Relaxed structures: W5MoIr5Cu

In W5MoIr5Cu, one W atom in 10 (site 5 of 5) was replaced by V, Ta or Re. All runs used one cell of 24 atoms, in which the atoms and the lattice relaxed.

W5MoIr5Cu (Pm), relaxed in HSE06:
{"group": "Pm", "cell": {"a": 5.545, "b": 4.417, "c": 7.275, "beta": 101.72}, "sites": [["Cu", "1a", 0.2783, 0, 0.6109], ["Ir", "1a", 0.6165, 0, 0.9395], ["Ir", "1a", 0.9518, 0, 0.2757], ["Ir", "1b", 0.0617, 0.5, 0.7191], ["Ir", "1b", 0.3844, 0.5, 0.0587], ["Ir", "1b", 0.7155, 0.5, 0.3921], ["Mo", "1a", 0.1161, 0, 0.9426], ["W", "1a", 0.4434, 0, 0.2756], ["W", "1a", 0.7825, 0, 0.6137], ["W", "1b", 0.2069, 0.5, 0.3873], ["W", "1b", 0.5515, 0.5, 0.7291], ["W", "1b", 0.8916, 0.5, 0.0556]]}

W5MoIr5Cu (Pm), relaxed in HISS:
{"group": "Pm", "cell": {"a": 5.529, "b": 4.401, "c": 7.252, "beta": 101.7}, "sites": [["Cu", "1a", 0.2786, 0, 0.6109], ["Ir", "1a", 0.6166, 0, 0.9395], ["Ir", "1a", 0.9513, 0, 0.2759], ["Ir", "1b", 0.0622, 0.5, 0.7188], ["Ir", "1b", 0.3846, 0.5, 0.0587], ["Ir", "1b", 0.7143, 0.5, 0.3924], ["Mo", "1a", 0.1161, 0, 0.9425], ["W", "1a", 0.4427, 0, 0.2748], ["W", "1a", 0.7837, 0, 0.6144], ["W", "1b", 0.2053, 0.5, 0.3867], ["W", "1b", 0.5525, 0.5, 0.7299], ["W", "1b", 0.8918, 0.5, 0.0554]]}

V substituting for W (site 5 of 5) in W5MoIr5Cu (Pm), 1 in 10, relaxed in r2SCAN:
24
Lattice="-5.5397 4.431 0.0193 -5.5397 -4.431 0.0193 4.1011 0 7.1154" pbc="T T T"
W -6.214 -2.215 0.426
Ir -3.503 -2.215 0.446
W -6.218 2.215 0.419
Ir -3.491 2.215 0.436
W -9.028 0 2.009
Ir -6.189 -0.012 1.995
W -3.489 0 1.989
Ir -0.649 0.012 1.976
V -4.974 -2.215 2.761
Ir -2.159 -2.215 2.806
W -4.943 2.215 2.797
Ir -2.131 2.215 2.798
Cu 0.667 0.013 4.344
W -7.63 -0.008 4.394
Cu -4.872 -0.013 4.363
W -2.09 0.008 4.375
Ir -0.697 -2.215 5.131
Ir -0.68 2.215 5.116
W -3.536 -2.215 5.203
W -3.54 2.215 5.206
Mo -6.246 -0.002 6.736
Ir -3.48 -0.002 6.713
Mo -0.707 0.002 6.716
Ir 2.059 0.002 6.694

V substituting for W (site 5 of 5) in W5MoIr5Cu (Pm), 1 in 10, relaxed in PBEsol:
24
Lattice="-5.5149 4.4148 0.0173 -5.5149 -4.4148 0.0173 4.0851 0 7.0888" pbc="T T T"
W -6.188 -2.207 0.424
Ir -3.486 -2.207 0.441
W -6.193 2.207 0.416
Ir -3.475 2.207 0.431
W -8.986 0.002 1.998
Ir -6.161 -0.012 1.984
W -3.472 -0.002 1.98
Ir -0.647 0.012 1.967
V -4.94 -2.207 2.758
Ir -2.143 -2.207 2.792
W -4.913 2.207 2.788
Ir -2.116 2.207 2.785
Cu -4.851 -0.013 4.344
Cu 0.664 0.013 4.327
W -7.594 -0.007 4.373
W -2.079 0.007 4.356
Ir -0.697 -2.207 5.114
Ir -0.682 2.207 5.098
W -3.522 -2.207 5.175
W -3.525 2.207 5.18
Mo -6.216 -0.002 6.706
Ir -3.464 -0.002 6.688
Mo -0.701 0.002 6.689
Ir 2.051 0.002 6.67

V substituting for W (site 5 of 5) in W5MoIr5Cu (Pm), 1 in 10, relaxed in HSE06:
24
Lattice="-5.5273 4.4108 0.0188 -5.5273 -4.4108 0.0188 4.0925 0 7.0951" pbc="T T T"
W -6.192 -2.205 0.428
Ir -3.494 -2.205 0.443
W -6.197 2.205 0.415
Ir -3.484 2.205 0.436
W -9.012 0.004 1.99
Ir -6.176 -0.013 1.985
W -3.484 -0.004 1.971
Ir -0.649 0.013 1.966
V -4.983 -2.205 2.727
Ir -2.158 -2.205 2.802
W -4.949 2.205 2.784
Ir -2.133 2.205 2.792
Cu 0.668 0.013 4.334
W -7.604 -0.01 4.389
Cu -4.859 -0.013 4.353
W -2.077 0.01 4.37
Ir -0.693 -2.205 5.118
Ir -0.675 2.205 5.102
W -3.528 -2.205 5.199
W -3.53 2.205 5.202
Mo -6.23 -0.002 6.718
Ir -3.466 -0.003 6.694
Mo -0.702 0.002 6.7
Ir 2.061 0.003 6.676

V substituting for W (site 5 of 5) in W5MoIr5Cu (Pm), 1 in 10, relaxed in HISS:
24
Lattice="-5.5134 4.3937 0.0173 -5.5134 -4.3937 0.0173 4.0841 0 7.0762" pbc="T T T"
W -6.173 -2.197 0.43
Ir -3.479 -2.197 0.437
W -6.177 2.197 0.41
Ir -3.473 2.197 0.437
W -8.994 0.011 1.975
Ir -6.165 -0.012 1.979
W -3.48 -0.011 1.957
Ir -0.652 0.012 1.962
V -4.976 -2.197 2.702
Ir -2.156 -2.197 2.797
W -4.946 2.197 2.771
Ir -2.138 2.197 2.786
Cu -4.844 -0.011 4.34
Cu 0.67 0.011 4.323
W -7.576 -0.014 4.382
W -2.063 0.014 4.364
Ir -0.687 -2.197 5.103
Ir -0.669 2.197 5.087
W -3.516 -2.197 5.188
W -3.515 2.197 5.191
Mo -6.212 -0.003 6.696
Ir -3.454 -0.006 6.674
Mo -0.698 0.003 6.679
Ir 2.059 0.006 6.657

Ta substituting for W (site 5 of 5) in W5MoIr5Cu (Pm), 1 in 10, relaxed in r2SCAN:
24
Lattice="-5.5563 4.4505 0.0199 -5.5563 -4.4505 0.0199 4.1128 0 7.1506" pbc="T T T"
W -6.254 -2.225 0.383
Ir -3.506 -2.225 0.433
W -6.242 2.225 0.419
Ir -3.5 2.225 0.43
W -9.03 -0.041 2
Ir -6.221 0.008 1.993
W -3.474 0.041 1.98
Ir -0.665 -0.008 1.973
Ta -4.974 -2.225 2.811
Ir -2.156 -2.225 2.822
W -4.96 2.225 2.805
Ir -2.161 2.225 2.82
W -7.655 0 4.414
Cu -4.888 0.007 4.402
W -2.099 0 4.394
Cu 0.668 -0.007 4.382
Ir -0.697 -2.225 5.154
W -3.545 2.225 5.235
Ir -0.705 2.225 5.173
W -3.522 -2.225 5.265
Ir -3.491 0.009 6.743
Ir 2.065 -0.009 6.723
Mo -6.27 0.01 6.776
Mo -0.714 -0.01 6.756

Ta substituting for W (site 5 of 5) in W5MoIr5Cu (Pm), 1 in 10, relaxed in PBEsol:
24
Lattice="-5.5328 4.4335 0.0177 -5.5328 -4.4335 0.0177 4.098 0 7.1237" pbc="T T T"
W -6.228 -2.217 0.384
Ir -3.488 -2.217 0.426
W -6.217 2.217 0.416
Ir -3.486 2.217 0.426
W -8.991 -0.033 1.989
Ir -6.196 0.009 1.981
W -3.458 0.033 1.971
Ir -0.663 -0.009 1.963
Ta -4.943 -2.217 2.8
Ir -2.138 -2.217 2.809
W -4.932 2.217 2.796
Ir -2.149 2.217 2.807
W -7.62 -0.001 4.393
Cu -4.867 0.008 4.383
W -2.088 0.001 4.375
Cu 0.666 -0.008 4.365
Ir -0.698 -2.217 5.138
W -3.511 -2.217 5.234
W -3.532 2.217 5.208
Ir -0.706 2.217 5.156
Mo -6.24 0.008 6.746
Ir -3.475 0.006 6.717
Mo -0.708 -0.008 6.728
Ir 2.058 -0.006 6.699

Ta substituting for W (site 5 of 5) in W5MoIr5Cu (Pm), 1 in 10, relaxed in HSE06:
24
Lattice="-5.5436 4.4315 0.0202 -5.5436 -4.4315 0.0202 4.1029 0 7.1332" pbc="T T T"
W -6.235 -2.216 0.376
Ir -3.5 -2.216 0.433
W -6.222 2.216 0.418
Ir -3.491 2.216 0.429
W -9.01 -0.046 1.98
Ir -6.208 0.007 1.983
W -3.466 0.046 1.96
Ir -0.665 -0.007 1.963
Ta -4.982 -2.216 2.801
Ir -2.159 -2.216 2.818
W -4.965 2.216 2.79
Ir -2.162 2.216 2.816
W -7.63 0.002 4.412
Cu -4.876 0.006 4.393
W -2.086 -0.002 4.392
Cu 0.667 -0.006 4.373
Ir -0.692 -2.216 5.142
W -3.536 2.216 5.236
Ir -0.703 2.216 5.163
W -3.511 -2.216 5.264
Ir -3.478 0.01 6.728
Mo -0.712 -0.01 6.743
Ir 2.066 -0.01 6.708
Mo -6.255 0.01 6.763

Ta substituting for W (site 5 of 5) in W5MoIr5Cu (Pm), 1 in 10, relaxed in HISS:
24
Lattice="-5.526 4.4173 0.0211 -5.526 -4.4173 0.0211 4.0887 0 7.1144" pbc="T T T"
W -6.212 -2.209 0.376
Ir -3.487 -2.209 0.436
W -6.2 2.209 0.419
Ir -3.478 2.209 0.427
W -3.458 0.056 1.942
W -8.984 -0.056 1.963
Ir -6.192 0.007 1.982
Ir -0.666 -0.007 1.961
Ta -4.974 -2.209 2.798
Ir -2.163 -2.209 2.813
W -4.957 2.209 2.778
Ir -2.159 2.209 2.812
W -7.6 0.005 4.408
Cu -4.86 0.005 4.382
W -2.074 -0.005 4.387
Cu 0.666 -0.005 4.361
Ir -0.686 -2.209 5.126
Ir -0.7 2.209 5.149
W -3.521 2.209 5.23
W -3.495 -2.209 5.26
Mo -6.238 0.011 6.745
Ir -3.468 0.011 6.711
Mo -0.712 -0.011 6.724
Ir 2.058 -0.011 6.69

Re substituting for W (site 5 of 5) in W5MoIr5Cu (Pm), 1 in 10, relaxed in r2SCAN:
24
Lattice="-5.5579 4.4275 0.0263 -5.5579 -4.4275 0.0263 4.1056 0 7.1117" pbc="T T T"
W -6.242 -2.214 0.449
Ir -3.504 -2.214 0.434
W -6.247 2.214 0.431
Ir -3.506 2.214 0.437
W -9.064 0.018 2.03
Ir -6.228 0 2.006
W -3.506 -0.018 2.003
Ir -0.67 0 1.979
Re -4.938 -2.214 2.807
Ir -2.139 -2.214 2.794
W -4.949 2.214 2.794
Ir -2.121 2.214 2.795
Cu 0.657 0.007 4.344
W -7.666 0.004 4.409
Cu -4.901 -0.007 4.371
W -2.108 -0.004 4.383
Ir -0.704 -2.214 5.127
Ir -0.703 2.214 5.122
W -3.571 -2.214 5.181
W -3.556 2.214 5.2
Mo -6.285 -0.005 6.745
Ir -3.501 -0.005 6.718
Mo -0.727 0.005 6.719
Ir 2.057 0.005 6.692

Re substituting for W (site 5 of 5) in W5MoIr5Cu (Pm), 1 in 10, relaxed in PBEsol:
24
Lattice="-5.5317 4.4127 0.0234 -5.5317 -4.4127 0.0234 4.0899 0 7.0881" pbc="T T T"
W -6.214 -2.206 0.443
Ir -3.487 -2.206 0.429
W -6.219 2.206 0.427
Ir -3.489 2.206 0.431
W -9.018 0.016 2.015
Ir -6.199 0 1.994
W -3.486 -0.016 1.992
Ir -0.668 0 1.97
Re -4.91 -2.206 2.797
Ir -2.126 -2.206 2.784
W -4.921 2.206 2.787
Ir -2.107 2.206 2.784
Cu 0.656 0.007 4.329
W -7.626 0.003 4.388
Cu -4.875 -0.007 4.353
W -2.094 -0.003 4.364
Ir -0.703 -2.206 5.112
Ir -0.701 2.206 5.107
W -3.552 -2.206 5.16
W -3.539 2.206 5.178
Mo -6.252 -0.004 6.716
Ir -3.482 -0.004 6.695
Mo -0.72 0.004 6.693
Ir 2.049 0.004 6.672

Re substituting for W (site 5 of 5) in W5MoIr5Cu (Pm), 1 in 10, relaxed in HSE06:
24
Lattice="-5.5444 4.4083 0.0281 -5.5444 -4.4083 0.0281 4.0932 0 7.0872" pbc="T T T"
Ir -3.496 -2.204 0.434
W -6.226 2.204 0.431
Ir -3.499 2.204 0.437
W -6.221 -2.204 0.454
W -9.045 0.019 2.018
Ir -6.214 0.001 1.997
W -3.501 -0.019 1.99
Ir -0.669 -0.001 1.969
Re -4.937 -2.204 2.792
Ir -2.137 -2.204 2.785
W -4.95 2.204 2.779
Ir -2.118 2.204 2.788
Cu 0.653 0.007 4.333
W -7.644 0.006 4.403
Cu -4.891 -0.007 4.361
W -2.1 -0.006 4.375
Ir -0.702 -2.204 5.111
Ir -0.701 2.204 5.106
W -3.566 -2.204 5.171
W -3.548 2.204 5.193
Mo -6.272 -0.005 6.726
Ir -3.49 -0.005 6.699
Mo -0.728 0.005 6.698
Ir 2.054 0.005 6.671

Re substituting for W (site 5 of 5) in W5MoIr5Cu (Pm), 1 in 10, relaxed in HISS:
24
Lattice="-5.5287 4.3927 0.0294 -5.5287 -4.3927 0.0294 4.0799 0 7.0636" pbc="T T T"
Ir -3.484 -2.196 0.433
W -6.206 2.196 0.431
Ir -3.488 2.196 0.438
W -6.2 -2.196 0.456
W -9.024 0.02 2.01
Ir -6.198 0 1.995
W -3.495 -0.02 1.981
Ir -0.67 0 1.966
Re -4.929 -2.196 2.78
Ir -2.136 -2.196 2.776
W -4.943 2.196 2.767
Ir -2.117 2.196 2.781
Cu -4.878 -0.006 4.348
Cu 0.65 0.006 4.319
W -7.621 0.007 4.394
W -2.092 -0.007 4.365
Ir -0.698 -2.196 5.093
Ir -0.697 2.196 5.087
W -3.555 -2.196 5.16
W -3.535 2.196 5.182
Ir 2.048 0.006 6.649
Mo -6.256 -0.006 6.704
Ir -3.481 -0.006 6.678
Mo -0.728 0.006 6.675
